Relaxed structures: NbMoGe4

In NbMoGe4, one Mo atom in 6 was replaced by V, Cr or Re. All runs used one cell of 36 atoms, in which the atoms and the lattice relaxed.

NbMoGe4 (C2/m), relaxed in PBEsol:
{"group": "C2/m", "cell": {"a": 8.975, "b": 3.323, "c": 6.667, "beta": 111.76}, "sites": [["Ge", "4i", 0.1622, 0.5, 0.3351], ["Ge", "4i", 0.1631, 0.5, 0.827], ["Mo", "2c", 0, 0, 0.5], ["Nb", "2a", 0, 0, 0]]}

NbMoGe4 (C2/m), relaxed in HSE06:
{"group": "C2/m", "cell": {"a": 8.976, "b": 3.327, "c": 6.685, "beta": 111.81}, "sites": [["Ge", "4i", 0.1619, 0.5, 0.3357], ["Ge", "4i", 0.1626, 0.5, 0.8261], ["Mo", "2c", 0, 0, 0.5], ["Nb", "2a", 0, 0, 0]]}

NbMoGe4 (C2/m), relaxed in HISS:
{"group": "C2/m", "cell": {"a": 8.927, "b": 3.312, "c": 6.654, "beta": 111.82}, "sites": [["Ge", "4i", 0.1622, 0.5, 0.3362], ["Ge", "4i", 0.1626, 0.5, 0.8257], ["Mo", "2c", 0, 0, 0.5], ["Nb", "2a", 0, 0, 0]]}

V substituting for Mo in NbMoGe4 (C2/m), 1 in 6, relaxed in r2SCAN:
{"group": "C2/m", "cell": {"a": 13.072, "b": 10.036, "c": 9.0, "beta": 107.89}, "sites": [["Ge", "4i", 0.0817, 0.5, 0.2457], ["Ge", "4i", 0.0825, 0, 0.7449], ["Ge", "4i", 0.163, 0.5, 0.0012], ["Ge", "4i", 0.1634, 0, 0.5002], ["Ge", "8j", 0.0812, 0.3345, 0.7419], ["Ge", "8j", 0.0823, 0.1666, 0.2445], ["Ge", "8j", 0.1623, 0.334, 0.5005], ["Ge", "8j", 0.1631, 0.1672, 0.9998], ["Mo", "2a", 0, 0, 0], ["Mo", "4g", 0, 0.3331, 0], ["Mo", "4h", 0, 0.1658, 0.5], ["Nb", "4i", 0.2494, 0.5, 0.7499], ["Nb", "8j", 0.25, 0.3332, 0.2503], ["V", "2d", 0, 0.5, 0.5]]}

V substituting for Mo in NbMoGe4 (C2/m), 1 in 6, relaxed in PBEsol:
{"group": "C2/m", "cell": {"a": 13.006, "b": 9.963, "c": 8.974, "beta": 108.11}, "sites": [["Ge", "4i", 0.0819, 0.5, 0.2458], ["Ge", "4i", 0.0826, 0, 0.7451], ["Ge", "4i", 0.1633, 0.5, 0.0009], ["Ge", "4i", 0.1637, 0, 0.5001], ["Ge", "8j", 0.0814, 0.3346, 0.7421], ["Ge", "8j", 0.0824, 0.1667, 0.2448], ["Ge", "8j", 0.1627, 0.334, 0.5003], ["Ge", "8j", 0.1634, 0.1673, 0.9996], ["Mo", "2a", 0, 0, 0], ["Mo", "4g", 0, 0.3331, 0], ["Mo", "4h", 0, 0.1659, 0.5], ["Nb", "4i", 0.2495, 0.5, 0.75], ["Nb", "8j", 0.25, 0.3332, 0.2503], ["V", "2d", 0, 0.5, 0.5]]}

V substituting for Mo in NbMoGe4 (C2/m), 1 in 6, relaxed in HSE06:
{"group": "C2/m", "cell": {"a": 13.023, "b": 9.981, "c": 8.974, "beta": 107.98}, "sites": [["Ge", "4i", 0.0816, 0.5, 0.245], ["Ge", "4i", 0.0823, 0, 0.7446], ["Ge", "4i", 0.163, 0.5, 0.0012], ["Ge", "4i", 0.1631, 0, 0.4999], ["Ge", "8j", 0.0808, 0.3346, 0.7413], ["Ge", "8j", 0.0822, 0.1666, 0.2442], ["Ge", "8j", 0.162, 0.334, 0.5002], ["Ge", "8j", 0.1629, 0.1672, 0.9995], ["Mo", "2a", 0, 0, 0], ["Mo", "4g", 0, 0.3331, 0], ["Mo", "4h", 0, 0.1655, 0.5], ["Nb", "4i", 0.2492, 0.5, 0.7498], ["Nb", "8j", 0.2499, 0.1669, 0.7495], ["V", "2d", 0, 0.5, 0.5]]}

V substituting for Mo in NbMoGe4 (C2/m), 1 in 6, relaxed in HISS:
{"group": "C2/m", "cell": {"a": 12.96, "b": 9.934, "c": 8.925, "beta": 107.94}, "sites": [["Ge", "4i", 0.0815, 0.5, 0.245], ["Ge", "4i", 0.082, 0, 0.7446], ["Ge", "4i", 0.1628, 0, 0.4997], ["Ge", "4i", 0.163, 0.5, 0.0013], ["Ge", "8j", 0.0803, 0.3348, 0.7412], ["Ge", "8j", 0.0819, 0.1665, 0.2443], ["Ge", "8j", 0.1616, 0.3343, 0.5], ["Ge", "8j", 0.1627, 0.1672, 0.9994], ["Mo", "2a", 0, 0, 0], ["Mo", "4g", 0, 0.3332, 0], ["Mo", "4h", 0, 0.1653, 0.5], ["Nb", "4i", 0.2492, 0.5, 0.7499], ["Nb", "8j", 0.2498, 0.167, 0.7494], ["V", "2d", 0, 0.5, 0.5]]}

Cr substituting for Mo in NbMoGe4 (C2/m), 1 in 6, relaxed in r2SCAN:
{"group": "C2/m", "cell": {"a": 13.068, "b": 10.013, "c": 8.985, "beta": 107.84}, "sites": [["Cr", "2d", 0, 0.5, 0.5], ["Ge", "4i", 0.0822, 0, 0.7446], ["Ge", "4i", 0.0825, 0.5, 0.2454], ["Ge", "4i", 0.163, 0, 0.5002], ["Ge", "4i", 0.1635, 0.5, 0.0011], ["Ge", "8j", 0.0808, 0.336, 0.7412], ["Ge", "8j", 0.0824, 0.1664, 0.2444], ["Ge", "8j", 0.1612, 0.3355, 0.4998], ["Ge", "8j", 0.1632, 0.1671, 0.9998], ["Mo", "2a", 0, 0, 0], ["Mo", "4g", 0, 0.3339, 0], ["Mo", "4h", 0, 0.1667, 0.5], ["Nb", "4i", 0.2499, 0.5, 0.7503], ["Nb", "8j", 0.2499, 0.1669, 0.7493]]}

Cr substituting for Mo in NbMoGe4 (C2/m), 1 in 6, relaxed in PBEsol:
{"group": "C2/m", "cell": {"a": 13.003, "b": 9.941, "c": 8.96, "beta": 108.05}, "sites": [["Cr", "2d", 0, 0.5, 0.5], ["Ge", "4i", 0.0824, 0, 0.7449], ["Ge", "4i", 0.0827, 0.5, 0.2455], ["Ge", "4i", 0.1634, 0, 0.5], ["Ge", "4i", 0.1639, 0.5, 0.0009], ["Ge", "8j", 0.081, 0.3359, 0.7414], ["Ge", "8j", 0.0825, 0.1665, 0.2447], ["Ge", "8j", 0.1617, 0.3354, 0.4997], ["Ge", "8j", 0.1634, 0.1672, 0.9996], ["Mo", "2a", 0, 0, 0], ["Mo", "4g", 0, 0.3338, 0], ["Mo", "4h", 0, 0.1667, 0.5], ["Nb", "4i", 0.25, 0.5, 0.7503], ["Nb", "8j", 0.2498, 0.1669, 0.7493]]}

Cr substituting for Mo in NbMoGe4 (C2/m), 1 in 6, relaxed in HSE06:
{"group": "C2/m", "cell": {"a": 13.03, "b": 9.941, "c": 8.962, "beta": 107.87}, "sites": [["Cr", "2d", 0, 0.5, 0.5], ["Ge", "4i", 0.082, 0, 0.7442], ["Ge", "4i", 0.0826, 0.5, 0.2445], ["Ge", "4i", 0.1628, 0, 0.4999], ["Ge", "4i", 0.1635, 0.5, 0.0009], ["Ge", "8j", 0.0804, 0.3364, 0.7405], ["Ge", "8j", 0.0822, 0.1664, 0.2441], ["Ge", "8j", 0.1607, 0.336, 0.4996], ["Ge", "8j", 0.1629, 0.1671, 0.9996], ["Mo", "2a", 0, 0, 0], ["Mo", "4g", 0, 0.3339, 0], ["Mo", "4h", 0, 0.1665, 0.5], ["Nb", "4i", 0.2497, 0, 0.2492], ["Nb", "8j", 0.2499, 0.1669, 0.7493]]}

Cr substituting for Mo in NbMoGe4 (C2/m), 1 in 6, relaxed in HISS:
{"group": "C2/m", "cell": {"a": 12.974, "b": 9.887, "c": 8.915, "beta": 107.77}, "sites": [["Cr", "2d", 0, 0.5, 0.5], ["Ge", "4i", 0.0817, 0, 0.7442], ["Ge", "4i", 0.0824, 0.5, 0.2442], ["Ge", "4i", 0.1626, 0, 0.4997], ["Ge", "4i", 0.1633, 0.5, 0.0007], ["Ge", "8j", 0.0801, 0.3367, 0.7404], ["Ge", "8j", 0.0819, 0.1663, 0.2442], ["Ge", "8j", 0.1601, 0.3363, 0.4995], ["Ge", "8j", 0.1628, 0.167, 0.9995], ["Mo", "2a", 0, 0, 0], ["Mo", "4g", 0, 0.3339, 0], ["Mo", "4h", 0, 0.1664, 0.5], ["Nb", "4i", 0.2494, 0, 0.249], ["Nb", "8j", 0.2499, 0.1668, 0.7493]]}

Re substituting for Mo in NbMoGe4 (C2/m), 1 in 6, relaxed in r2SCAN:
{"group": "C2/m", "cell": {"a": 13.088, "b": 10.021, "c": 8.981, "beta": 107.7}, "sites": [["Ge", "4i", 0.0823, 0, 0.7444], ["Ge", "4i", 0.083, 0.5, 0.2439], ["Ge", "4i", 0.1629, 0, 0.5005], ["Ge", "4i", 0.1637, 0.5, 0.0005], ["Ge", "8j", 0.0824, 0.3336, 0.7449], ["Ge", "8j", 0.0825, 0.1663, 0.2443], ["Ge", "8j", 0.1628, 0.3338, 0.5002], ["Ge", "8j", 0.1635, 0.1662, 0.0011], ["Mo", "2a", 0, 0, 0], ["Mo", "4g", 0, 0.334, 0], ["Mo", "4h", 0, 0.1679, 0.5], ["Nb", "4i", 0.2495, 0.5, 0.7494], ["Nb", "8j", 0.25, 0.1667, 0.7496], ["Re", "2d", 0, 0.5, 0.5]]}

Re substituting for Mo in NbMoGe4 (C2/m), 1 in 6, relaxed in PBEsol:
{"group": "C2/m", "cell": {"a": 13.023, "b": 9.953, "c": 8.958, "beta": 107.92}, "sites": [["Ge", "4i", 0.0824, 0, 0.7447], ["Ge", "4i", 0.0831, 0.5, 0.2441], ["Ge", "4i", 0.1632, 0, 0.5003], ["Ge", "4i", 0.164, 0.5, 0.0003], ["Ge", "8j", 0.0826, 0.1663, 0.2446], ["Ge", "8j", 0.0826, 0.3335, 0.7453], ["Ge", "8j", 0.1632, 0.3337, 0.5001], ["Ge", "8j", 0.1637, 0.1662, 0.0009], ["Mo", "2a", 0, 0, 0], ["Mo", "4g", 0, 0.3339, 0], ["Mo", "4h", 0, 0.1678, 0.5], ["Nb", "4i", 0.2495, 0.5, 0.7494], ["Nb", "8j", 0.25, 0.1667, 0.7496], ["Re", "2d", 0, 0.5, 0.5]]}

Re substituting for Mo in NbMoGe4 (C2/m), 1 in 6, relaxed in HSE06:
{"group": "C2/m", "cell": {"a": 13.051, "b": 9.952, "c": 8.957, "beta": 107.71}, "sites": [["Ge", "4i", 0.0821, 0, 0.7441], ["Ge", "4i", 0.0828, 0.5, 0.2435], ["Ge", "4i", 0.1628, 0, 0.5005], ["Ge", "4i", 0.1636, 0.5, 0.0004], ["Ge", "8j", 0.0823, 0.1663, 0.244], ["Ge", "8j", 0.0824, 0.3335, 0.7448], ["Ge", "8j", 0.1629, 0.3337, 0.5002], ["Ge", "8j", 0.1634, 0.1662, 0.001], ["Mo", "2a", 0, 0, 0], ["Mo", "4g", 0, 0.334, 0], ["Mo", "4h", 0, 0.168, 0.5], ["Nb", "4i", 0.2495, 0.5, 0.7493], ["Nb", "8j", 0.25, 0.1666, 0.7497], ["Re", "2d", 0, 0.5, 0.5]]}

Re substituting for Mo in NbMoGe4 (C2/m), 1 in 6, relaxed in HISS:
{"group": "C2/m", "cell": {"a": 12.991, "b": 9.902, "c": 8.91, "beta": 107.66}, "sites": [["Ge", "4i", 0.0819, 0, 0.7442], ["Ge", "4i", 0.0826, 0.5, 0.2436], ["Ge", "4i", 0.1625, 0, 0.5004], ["Ge", "4i", 0.1634, 0.5, 0.0003], ["Ge", "8j", 0.0821, 0.1663, 0.244], ["Ge", "8j", 0.0822, 0.3335, 0.7449], ["Ge", "8j", 0.1627, 0.3337, 0.5001], ["Ge", "8j", 0.1632, 0.1662, 0.0009], ["Mo", "2a", 0, 0, 0], ["Mo", "4g", 0, 0.334, 0], ["Mo", "4h", 0, 0.1681, 0.5], ["Nb", "4i", 0.2495, 0.5, 0.7493], ["Nb", "8j", 0.25, 0.1666, 0.7496], ["Re", "2d", 0, 0.5, 0.5]]}
